CdZnGeO4 (P2/m)

This crystal was built from CdZnSnO4 (P2/m; itself made from Cd2SnO4 by substitution) by replacing Sn by Ge.

We optimised the atoms and lattice with plane-wave r2SCAN in VASP, keeping the symmetry. We then ran the hybrid HSE06 (VASP) on the result. For comparison we relaxed it with PBEsol (VASP).

Computing times, on virtual CPUs of a shared Intel Xeon server
Method | k-points | One run
r2SCAN (VASP) | 5×8×3 | 4.2 min on 8 CPUs
PBEsol (VASP) | 5×8×3 | 3.1 min on 2 CPUs
HSE06 (VASP) | 3×5×2 | 11 min on 16 CPUs
One run is the wall time to compute the 14-atom cell from scratch, at fixed geometry with those k-points, plus any analysis of its bands, orbitals and charges, which differs between methods.

Optical values are for the mean permittivity over polarisations, from direct transitions, broadened by 0.1 eV or more, and lack excitons, local fields and phonons. They have a k-mesh of their own (8×12×4), which can leave them a few per cent off. For HSE06 they come from the transitions of r2SCAN, all moved by the difference between the direct gaps, which can jump by a few tenths of an eV where that gap changes its k-point or its bands. The onset of absorption is not the band gap. In tests on known crystals, it was typically 23% too low in PBEsol and 8% too low in r2SCAN, but 9% too high with the hybrid HSE06. In tests on transparent crystals, the index at 589 nm was typically 11% too high in PBEsol and 6% too high in r2SCAN, and 3 or 4% off with the hybrid HSE06.

The crystal is monoclinic, P2/m (No. 10), with a = 5.265 Å, b = 2.947 Å, c = 9.689 Å, β = 91.6°. Its sites are O 2m (0.121, 0, 0.185), 2m (0.307, 0, 0.663), 2n (0.295, 1/2, 0.429), 2n (0.773, 1/2, 0.037); Zn 2n (0.035, 1/2, 0.682); Cd 2n (0.459, 1/2, 0.184); Ge 1a (0, 0, 0), 1g (1/2, 0, 1/2). Zn has 5 O at 2.01 to 2.14 Å; Cd has 7 O at 2.21 to 2.55 Å; Ge has 6 O at 1.89 to 1.94 Å.

Band gap (eV): r2SCAN gives 1.51, HSE06 gives 2.63, PBEsol gives 0.88
Formation energy (eV/atom): r2SCAN gives −1.613, PBEsol gives −1.485
Volume per atom (Å³): r2SCAN gives 10.74, PBEsol gives 10.73
Onset of strong absorption (10 per μm), in eV: r2SCAN gives 3.50, HSE06 gives 4.31, PBEsol gives 2.97
Reflectance at 589 nm (%): r2SCAN gives 14.1, HSE06 gives 11.4, PBEsol gives 17.8
Refractive index at 589 nm: r2SCAN gives 2.20, HSE06 gives 2.02, PBEsol gives 2.44

In r2SCAN the gap is direct; the valence edge is mainly O p; the conduction edge is mainly O s, Cd s and Ge s.

At 0 K, the machine-learned potential MACE-MPA-0 finds no imaginary vibration in a supercell of 56 atoms.